In3Al3As2Sb4 (Cm)

The starting structure is that of InAlSb2 (R3m), with 1/3 of the Sb replaced by As in one ordered arrangement.

How was it computed?
We optimised the atoms and lattice with plane-wave PBE in VASP, keeping the symmetry. For comparison we relaxed it with the machine-learned potential SevenNet-0.

Computing times, on virtual CPUs of a shared server
Method | k-points | One run
PBE (VASP) | 5×3×5 | 5.4 min on 2 CPUs
SevenNet-0 | n/a | under 1 s on 1 CPU
One run is the wall time to compute the 12-atom cell from scratch, at fixed geometry with those k-points, plus any analysis of its bands, orbitals and charges, which differs between methods.

Where are the atoms?
The crystal is monoclinic (Cm). Its primitive cell in POSCAR format:
In3Al3As2Sb4
1.0
0 4.4403 0
-8.9089 0 -0.0002
2.2992 -2.2202 9.361
Al As In Sb
3 2 3 4
Direct
0.6624 0.3426 0.3248
0.3262 0.6604 0.6523
0.0055 0.0165 0.011
0.0882 0.2914 0.1765
0.7519 0.6105 0.5038
0.3324 0.1647 0.6648
0.003 0.492 0.006
0.6718 0.8201 0.3437
0.0825 0.7995 0.165
0.42 0.9512 0.8401
0.7428 0.1339 0.4857
0.4131 0.4671 0.8262

What does the calculation predict?
Property | PBE | SevenNet-0
Formation energy (eV/atom) | −0.154 | −0.193
Volume per atom (Å³) | 30.86 | 30.58
Bulk modulus (GPa) | n/a | 45

It has no band gap in PBE.

What is known of its stability?
At 0 K, SevenNet-0 finds no imaginary vibration in a supercell of 24 atoms.